Relaxed structures: Hf2Ga2Al

One point defect at a time was put into Hf2Ga2Al: Al vacancy; Ga vacancy. The perfect cell has 40 atoms. Its lattice was held, and the atoms relaxed.

Hf2Ga2Al (P4/mbm), relaxed in r2SCAN:
{"group": "P4/mbm", "cell": {"a": 6.639, "c": 4.016}, "sites": [["Al", "2b", 0, 0, 0.5], ["Ga", "4h", 0.1288, 0.6288, 0.5], ["Hf", "4g", 0.1763, 0.3237, 0]]}

Hf2Ga2Al (P4/mbm), relaxed in PBEsol:
{"group": "P4/mbm", "cell": {"a": 6.613, "c": 3.989}, "sites": [["Al", "2b", 0, 0, 0.5], ["Ga", "4h", 0.1289, 0.6289, 0.5], ["Hf", "4g", 0.1757, 0.3243, 0]]}

A neutral Al vacancy in Hf2Ga2Al (P4/mbm), 40-atom cell, relaxed in r2SCAN:
{"group": "I4/m", "cell": {"a": 9.389, "c": 16.064}, "sites": [["Al", "2b", 0, 0, 0.5], ["Al", "4c", 0, 0.5, 0], ["Al", "4d", 0, 0.5, 0.25], ["Al", "4e", 0, 0, 0.2457], ["Ga", "8h", 0.1157, 0.764, 0], ["Ga", "8h", 0.1243, 0.7512, 0.5], ["Ga", "16i", 0.1213, 0.7497, 0.2506], ["Hf", "16i", 0.0737, 0.2525, 0.3756], ["Hf", "16i", 0.0738, 0.2526, 0.1254]]}

A neutral Al vacancy in Hf2Ga2Al (P4/mbm), 40-atom cell, relaxed in PBEsol:
{"group": "I4/m", "cell": {"a": 9.352, "c": 15.956}, "sites": [["Al", "2b", 0, 0, 0.5], ["Al", "4c", 0, 0.5, 0], ["Al", "4d", 0, 0.5, 0.25], ["Al", "4e", 0, 0, 0.2466], ["Ga", "8h", 0.1142, 0.7679, 0], ["Ga", "8h", 0.1247, 0.7509, 0.5], ["Ga", "16i", 0.121, 0.7501, 0.2509], ["Hf", "16i", 0.0741, 0.2528, 0.126], ["Hf", "16i", 0.0749, 0.2537, 0.376]]}

A neutral Ga vacancy in Hf2Ga2Al (P4/mbm), 40-atom cell, relaxed in r2SCAN:
{"group": "Imm2", "cell": {"a": 9.389, "b": 16.064, "c": 9.389}, "sites": [["Al", "4c", 0.2419, 0, 0.7552], ["Al", "4c", 0.2459, 0, 0.2482], ["Al", "8e", 0.2484, 0.2471, 0.25], ["Ga", "2a", 0, 0, 0.1086], ["Ga", "2b", 0, 0.5, 0.1315], ["Ga", "2b", 0, 0.5, 0.8716], ["Ga", "4c", 0.1288, 0.5, 0.5005], ["Ga", "4c", 0.1294, 0, 0.5014], ["Ga", "4d", 0, 0.2483, 0.1289], ["Ga", "4d", 0, 0.2503, 0.8707], ["Ga", "8e", 0.1283, 0.2484, 0.5019], ["Hf", "4d", 0, 0.1194, 0.6866], ["Hf", "4d", 0, 0.1226, 0.3244], ["Hf", "4d", 0, 0.3735, 0.3225], ["Hf", "4d", 0, 0.3749, 0.6746], ["Hf", "8e", 0.1748, 0.3748, 0.0015], ["Hf", "8e", 0.1748, 0.1241, 0.9943]]}

A neutral Ga vacancy in Hf2Ga2Al (P4/mbm), 40-atom cell, relaxed in PBEsol:
{"group": "Imm2", "cell": {"a": 9.352, "b": 15.956, "c": 9.352}, "sites": [["Al", "4c", 0.241, 0, 0.7558], ["Al", "4c", 0.2458, 0, 0.2482], ["Al", "8e", 0.2484, 0.247, 0.2501], ["Ga", "2a", 0, 0, 0.1074], ["Ga", "2b", 0, 0.5, 0.132], ["Ga", "2b", 0, 0.5, 0.8715], ["Ga", "4c", 0.129, 0.5, 0.5005], ["Ga", "4c", 0.1296, 0, 0.5012], ["Ga", "4d", 0, 0.2484, 0.129], ["Ga", "4d", 0, 0.2504, 0.8705], ["Ga", "8e", 0.1284, 0.2483, 0.502], ["Hf", "4d", 0, 0.1195, 0.686], ["Hf", "4d", 0, 0.1225, 0.3243], ["Hf", "4d", 0, 0.3736, 0.3233], ["Hf", "4d", 0, 0.375, 0.6741], ["Hf", "8e", 0.1741, 0.3749, 0.0018], ["Hf", "8e", 0.1746, 0.1243, 0.9942]]}
